Relaxed structures: Au4In2SnSb

In Au4In2SnSb, one Sn atom in 4 was replaced by Ga, Pb or Bi. All runs used one cell of 32 atoms, in which the atoms and the lattice relaxed.

Au4In2SnSb (I4/mmm), relaxed in HSE06:
{"group": "I4/mmm", "cell": {"a": 5.681, "c": 11.471}, "sites": [["Au", "4c", 0, 0.5, 0], ["Au", "4e", 0, 0, 0.2468], ["In", "4d", 0, 0.5, 0.25], ["Sb", "2b", 0, 0, 0.5], ["Sn", "2a", 0, 0, 0]]}

Au4In2SnSb (I4/mmm), relaxed in HSE12:
{"group": "I4/mmm", "cell": {"a": 5.677, "c": 11.462}, "sites": [["Au", "4c", 0, 0.5, 0], ["Au", "4e", 0, 0, 0.2466], ["In", "4d", 0, 0.5, 0.25], ["Sb", "2b", 0, 0, 0.5], ["Sn", "2a", 0, 0, 0]]}

Ga substituting for Sn in Au4In2SnSb (I4/mmm), 1 in 4, relaxed in r2SCAN:
{"group": "I4/mmm", "cell": {"a": 7.972, "c": 22.885}, "sites": [["Au", "4e", 0, 0, 0.1162], ["Au", "4e", 0, 0, 0.3752], ["Au", "8f", 0.25, 0.25, 0.25], ["Au", "8g", 0, 0.5, 0.1266], ["Au", "8h", 0.2415, 0.2415, 0], ["Ga", "2a", 0, 0, 0], ["In", "16m", 0.2497, 0.2497, 0.1247], ["Sb", "4c", 0, 0.5, 0], ["Sb", "4e", 0, 0, 0.2471], ["Sn", "2b", 0, 0, 0.5], ["Sn", "4d", 0, 0.5, 0.25]]}

Ga substituting for Sn in Au4In2SnSb (I4/mmm), 1 in 4, relaxed in PBEsol:
{"group": "I4/mmm", "cell": {"a": 7.912, "c": 22.655}, "sites": [["Au", "4e", 0, 0, 0.1162], ["Au", "4e", 0, 0, 0.3744], ["Au", "8f", 0.25, 0.25, 0.25], ["Au", "8g", 0, 0.5, 0.1264], ["Au", "8h", 0.2405, 0.2405, 0], ["Ga", "2a", 0, 0, 0], ["In", "16m", 0.25, 0.25, 0.1247], ["Sb", "4c", 0, 0.5, 0], ["Sb", "4e", 0, 0, 0.2459], ["Sn", "2b", 0, 0, 0.5], ["Sn", "4d", 0, 0.5, 0.25]]}

Ga substituting for Sn in Au4In2SnSb (I4/mmm), 1 in 4, relaxed in HSE06:
{"group": "I4/mmm", "cell": {"a": 7.99, "c": 22.95}, "sites": [["Au", "4e", 0, 0, 0.1162], ["Au", "4e", 0, 0, 0.3747], ["Au", "8f", 0.25, 0.25, 0.25], ["Au", "8g", 0, 0.5, 0.1265], ["Au", "8h", 0.2413, 0.2413, 0], ["Ga", "2a", 0, 0, 0], ["In", "16m", 0.2499, 0.2499, 0.1247], ["Sb", "4c", 0, 0.5, 0], ["Sb", "4e", 0, 0, 0.2461], ["Sn", "2b", 0, 0, 0.5], ["Sn", "4d", 0, 0.5, 0.25]]}

Ga substituting for Sn in Au4In2SnSb (I4/mmm), 1 in 4, relaxed in HSE12:
{"group": "I4/mmm", "cell": {"a": 7.983, "c": 22.945}, "sites": [["Au", "4e", 0, 0, 0.116], ["Au", "4e", 0, 0, 0.3747], ["Au", "8f", 0.25, 0.25, 0.25], ["Au", "8g", 0, 0.5, 0.1266], ["Au", "8h", 0.2412, 0.2412, 0], ["Ga", "2a", 0, 0, 0], ["In", "16m", 0.2499, 0.2499, 0.1247], ["Sb", "4c", 0, 0.5, 0], ["Sb", "4e", 0, 0, 0.2459], ["Sn", "2b", 0, 0, 0.5], ["Sn", "4d", 0, 0.5, 0.25]]}

Pb substituting for Sn in Au4In2SnSb (I4/mmm), 1 in 4, relaxed in r2SCAN:
{"group": "I4/mmm", "cell": {"a": 8.031, "c": 22.967}, "sites": [["Au", "4e", 0, 0, 0.1283], ["Au", "4e", 0, 0, 0.3779], ["Au", "8f", 0.25, 0.25, 0.25], ["Au", "8g", 0, 0.5, 0.1267], ["Au", "8h", 0.2438, 0.2438, 0.5], ["In", "16m", 0.2493, 0.2493, 0.125], ["Pb", "2a", 0, 0, 0], ["Sb", "4c", 0, 0.5, 0], ["Sb", "4e", 0, 0, 0.2539], ["Sn", "2b", 0, 0, 0.5], ["Sn", "4d", 0, 0.5, 0.25]]}

Pb substituting for Sn in Au4In2SnSb (I4/mmm), 1 in 4, relaxed in PBEsol:
{"group": "I4/mmm", "cell": {"a": 7.968, "c": 22.742}, "sites": [["Au", "4e", 0, 0, 0.1285], ["Au", "4e", 0, 0, 0.3777], ["Au", "8f", 0.25, 0.25, 0.25], ["Au", "8g", 0, 0.5, 0.1264], ["Au", "8h", 0.2441, 0.2441, 0.5], ["In", "16m", 0.2494, 0.2494, 0.125], ["Pb", "2a", 0, 0, 0], ["Sb", "4c", 0, 0.5, 0], ["Sb", "4e", 0, 0, 0.2536], ["Sn", "2b", 0, 0, 0.5], ["Sn", "4d", 0, 0.5, 0.25]]}

Pb substituting for Sn in Au4In2SnSb (I4/mmm), 1 in 4, relaxed in HSE06:
{"group": "I4/mmm", "cell": {"a": 8.049, "c": 23.021}, "sites": [["Au", "4e", 0, 0, 0.1292], ["Au", "4e", 0, 0, 0.3786], ["Au", "8f", 0.25, 0.25, 0.25], ["Au", "8g", 0, 0.5, 0.1267], ["Au", "8h", 0.2437, 0.2437, 0.5], ["In", "16m", 0.2491, 0.2491, 0.125], ["Pb", "2a", 0, 0, 0], ["Sb", "4c", 0, 0.5, 0], ["Sb", "4e", 0, 0, 0.2554], ["Sn", "2b", 0, 0, 0.5], ["Sn", "4d", 0, 0.5, 0.25]]}

Pb substituting for Sn in Au4In2SnSb (I4/mmm), 1 in 4, relaxed in HSE12:
{"group": "I4/mmm", "cell": {"a": 8.042, "c": 23.007}, "sites": [["Au", "4e", 0, 0, 0.1293], ["Au", "4e", 0, 0, 0.379], ["Au", "8f", 0.25, 0.25, 0.25], ["Au", "8g", 0, 0.5, 0.1268], ["Au", "8h", 0.2437, 0.2437, 0.5], ["In", "16m", 0.249, 0.249, 0.125], ["Pb", "2a", 0, 0, 0], ["Sb", "4c", 0, 0.5, 0], ["Sb", "4e", 0, 0, 0.2559], ["Sn", "2b", 0, 0, 0.5], ["Sn", "4d", 0, 0.5, 0.25]]}

Bi substituting for Sn in Au4In2SnSb (I4/mmm), 1 in 4, relaxed in r2SCAN:
{"group": "I4/mmm", "cell": {"a": 8.044, "c": 22.885}, "sites": [["Au", "4e", 0, 0, 0.1281], ["Au", "4e", 0, 0, 0.3775], ["Au", "8f", 0.25, 0.25, 0.25], ["Au", "8g", 0, 0.5, 0.1265], ["Au", "8h", 0.2442, 0.2442, 0.5], ["Bi", "2a", 0, 0, 0], ["In", "16m", 0.2499, 0.2499, 0.1246], ["Sb", "4c", 0, 0.5, 0], ["Sb", "4e", 0, 0, 0.2524], ["Sn", "2b", 0, 0, 0.5], ["Sn", "4d", 0, 0.5, 0.25]]}

Bi substituting for Sn in Au4In2SnSb (I4/mmm), 1 in 4, relaxed in PBEsol:
{"group": "I4/mmm", "cell": {"a": 7.978, "c": 22.679}, "sites": [["Au", "4e", 0, 0, 0.1284], ["Au", "4e", 0, 0, 0.3773], ["Au", "8f", 0.25, 0.25, 0.25], ["Au", "8g", 0, 0.5, 0.1263], ["Au", "8h", 0.2442, 0.2442, 0.5], ["Bi", "2a", 0, 0, 0], ["In", "16m", 0.2498, 0.2498, 0.1247], ["Sb", "4c", 0, 0.5, 0], ["Sb", "4e", 0, 0, 0.2525], ["Sn", "2b", 0, 0, 0.5], ["Sn", "4d", 0, 0.5, 0.25]]}

Bi substituting for Sn in Au4In2SnSb (I4/mmm), 1 in 4, relaxed in HSE06:
{"group": "I4/mmm", "cell": {"a": 8.055, "c": 22.956}, "sites": [["Au", "4e", 0, 0, 0.1284], ["Au", "4e", 0, 0, 0.3777], ["Au", "8f", 0.25, 0.25, 0.25], ["Au", "8g", 0, 0.5, 0.1265], ["Au", "8h", 0.2445, 0.2445, 0.5], ["Bi", "2a", 0, 0, 0], ["In", "16m", 0.2498, 0.2498, 0.1245], ["Sb", "4c", 0, 0.5, 0], ["Sb", "4e", 0, 0, 0.2528], ["Sn", "2b", 0, 0, 0.5], ["Sn", "4d", 0, 0.5, 0.25]]}

Bi substituting for Sn in Au4In2SnSb (I4/mmm), 1 in 4, relaxed in HSE12:
{"group": "I4/mmm", "cell": {"a": 8.047, "c": 22.943}, "sites": [["Au", "4e", 0, 0, 0.1285], ["Au", "4e", 0, 0, 0.3779], ["Au", "8f", 0.25, 0.25, 0.25], ["Au", "8g", 0, 0.5, 0.1266], ["Au", "8h", 0.2445, 0.2445, 0.5], ["Bi", "2a", 0, 0, 0], ["In", "16m", 0.2498, 0.2498, 0.1245], ["Sb", "4c", 0, 0.5, 0], ["Sb", "4e", 0, 0, 0.2531], ["Sn", "2b", 0, 0, 0.5], ["Sn", "4d", 0, 0.5, 0.25]]}
